Computed properties of KRb2AgCr2O8 (P-3m1)

This crystal was built from K3NaCr2O8 (P-3m1) by replacing Na by Ag, then replacing 66.7% of the K by Rb in an ordered pattern.

How was it computed?
PBE: plane-wave DFT (VASP), gave the structure
PBE+U: plane-wave DFT (GPAW; U = 3.7 eV on Cr 3d), at the PBE geometry
MACE-MPA-0: machine-learned potential, relaxed for itself

Computing times, on virtual CPUs of a shared server
Method | k-points | One run
PBE (VASP) | 5×5×3 | not given
PBE+U (GPAW) | 5×5×3 | 4.1 min on 2 CPUs
MACE-MPA-0 | n/a | under 1 s on 1 CPU
One run is the wall time to compute the 14-atom cell from scratch, at fixed geometry with those k-points, plus any analysis of its bands, orbitals and charges, which differs between methods.

The properties listed below are for a state with no moment on Cr.

Where are the atoms?
The crystal is trigonal, P-3m1 (No. 164), with a = 6.028 Å, c = 7.850 Å. Its sites are O 6i (0.1827, 0.3654, 0.200), 2d (1/3, 2/3, 0.481); Ag 1a (0, 0, 0); K 1b (0, 0, 1/2); Rb 2d (2/3, 1/3, 0.166); Cr 2d (1/3, 2/3, 0.273). K has 6 O at 3.03 Å.

What does the calculation predict?
Property | Method and value
Band gap (eV) | PBE gives 2.43, PBE+U gives 2.67
Formation energy (eV/atom) | PBE gives −1.800
Volume per atom (Å³) | PBE gives 17.64, MACE-MPA-0 gives 18.26

In PBE the gap is nearly direct; the valence edge is mainly Ag d and O p; the conduction edge is mainly Cr d.

What is known of its stability?
At 0 K, PBE finds no imaginary vibration at the zone centre, though MACE-MPA-0 finds it unstable, with imaginary vibration at the zone centre (down to 33i cm⁻¹). Its PBE energy of mixing from K3AgCr2O8 and Rb3AgCr2O8 in the P-3m1 structure is +9 meV/atom.